Relaxed structures: GaFeO3

In GaFeO3, one Ga atom in 8 was replaced by Si, Cd or In. All runs used one cell of 40 atoms, in which the atoms and the lattice relaxed.

GaFeO3 (R32), spin-polarized, not the ground state, relaxed in PBE (VASP):
{"group": "R32", "cell": {"a": 5.11, "c": 13.743}, "sites": [["Fe", "6c", 0, 0, 0.1061], ["Ga", "6c", 0, 0, 0.3938], ["O", "9d", 0, 0.309, 0], ["O", "9e", 0, 0.7006, 0.5]]}

Si substituting for Ga in GaFeO3 (R32), 1 in 8, spin-polarized, not the ground state, relaxed in PBE (VASP):
{"group": "R3", "cell": {"a": 10.142, "c": 13.612}, "sites": [["Fe", "3a", 0, 0, 0.0951], ["Fe", "3a", 0, 0, 0.8875], ["Fe", "9b", 0.0046, 0.5012, 0.8921], ["Fe", "9b", 0.0053, 0.5022, 0.1084], ["Ga", "3a", 0, 0, 0.3908], ["Ga", "9b", 0.0027, 0.5025, 0.607], ["Ga", "9b", 0.0057, 0.5005, 0.3937], ["O", "9b", 0.0002, 0.1406, 0.5079], ["O", "9b", 0.0032, 0.648, 0.5009], ["O", "9b", 0.0054, 0.3506, 0.0015], ["O", "9b", 0.0108, 0.8301, 0.3353], ["O", "9b", 0.0172, 0.1892, 0.8356], ["O", "9b", 0.1535, 0.1494, 0.0027], ["O", "9b", 0.1576, 0.1516, 0.6625], ["O", "9b", 0.1702, 0.0102, 0.1615], ["Si", "3a", 0, 0, 0.5991]]}

Cd substituting for Ga in GaFeO3 (R32), 1 in 8, spin-polarized, not the ground state, relaxed in PBE (VASP):
{"group": "R3", "cell": {"a": 10.191, "c": 13.886}, "sites": [["Cd", "3a", 0, 0, 0.611], ["Fe", "3a", 0, 0, 0.0941], ["Fe", "3a", 0, 0, 0.8875], ["Fe", "9b", 0.0033, 0.5068, 0.0981], ["Fe", "9b", 0.0036, 0.4971, 0.8879], ["Ga", "3a", 0, 0, 0.3899], ["Ga", "9b", 0.0047, 0.502, 0.61], ["Ga", "9b", 0.1654, 0.3382, 0.7344], ["O", "9b", 0.0022, 0.6726, 0.8384], ["O", "9b", 0.0057, 0.1645, 0.4897], ["O", "9b", 0.0063, 0.8335, 0.3284], ["O", "9b", 0.0201, 0.3369, 0.333], ["O", "9b", 0.0244, 0.1923, 0.8385], ["O", "9b", 0.1497, 0.1492, 0.0052], ["O", "9b", 0.1498, 0.6827, 0.3485], ["O", "9b", 0.1717, 0.0145, 0.1603]]}

In substituting for Ga in GaFeO3 (R32), 1 in 8, spin-polarized, not the ground state, relaxed in PBE (VASP):
{"group": "R3", "cell": {"a": 10.284, "c": 13.825}, "sites": [["Fe", "3a", 0, 0, 0.1047], ["Fe", "3a", 0, 0, 0.8933], ["Fe", "9b", 0.0003, 0.5015, 0.1066], ["Fe", "9b", 0.005, 0.5022, 0.8937], ["Ga", "3a", 0, 0, 0.3918], ["Ga", "9b", 0.0008, 0.5004, 0.607], ["Ga", "9b", 0.1685, 0.3381, 0.729], ["In", "3a", 0, 0, 0.61], ["O", "9b", 0.0018, 0.8479, 0.0004], ["O", "9b", 0.0108, 0.8347, 0.3322], ["O", "9b", 0.0127, 0.3357, 0.3316], ["O", "9b", 0.0171, 0.1829, 0.8325], ["O", "9b", 0.0174, 0.683, 0.8355], ["O", "9b", 0.1527, 0.6799, 0.3371], ["O", "9b", 0.1568, 0.0041, 0.4953], ["O", "9b", 0.1683, 0.4832, 0.8326]]}
